Relaxed structures: Sr2NbInO6

Hydrostatic pressure was applied to Sr2NbInO6. The atoms and the lattice relaxed at each pressure.

Sr2NbInO6 (Fm-3m), at 1.5 GPa, relaxed in PBE (VASP):
{"group": "Fm-3m", "cell": {"a": 8.222}, "sites": [["In", "4a", 0, 0, 0], ["Nb", "4b", 0, 0, 0.5], ["O", "24e", 0, 0, 0.2594], ["Sr", "8c", 0.25, 0.25, 0.25]]}

Sr2NbInO6 (Fm-3m), at 3 GPa, relaxed in PBE (VASP):
{"group": "Fm-3m", "cell": {"a": 8.196}, "sites": [["In", "4a", 0, 0, 0], ["Nb", "4b", 0, 0, 0.5], ["O", "24e", 0, 0, 0.2593], ["Sr", "8c", 0.25, 0.25, 0.25]]}

Sr2NbInO6 (Fm-3m), at 4.5 GPa, relaxed in PBE (VASP):
{"group": "Fm-3m", "cell": {"a": 8.171}, "sites": [["In", "4a", 0, 0, 0], ["Nb", "4b", 0, 0, 0.5], ["O", "24e", 0, 0, 0.2591], ["Sr", "8c", 0.25, 0.25, 0.25]]}
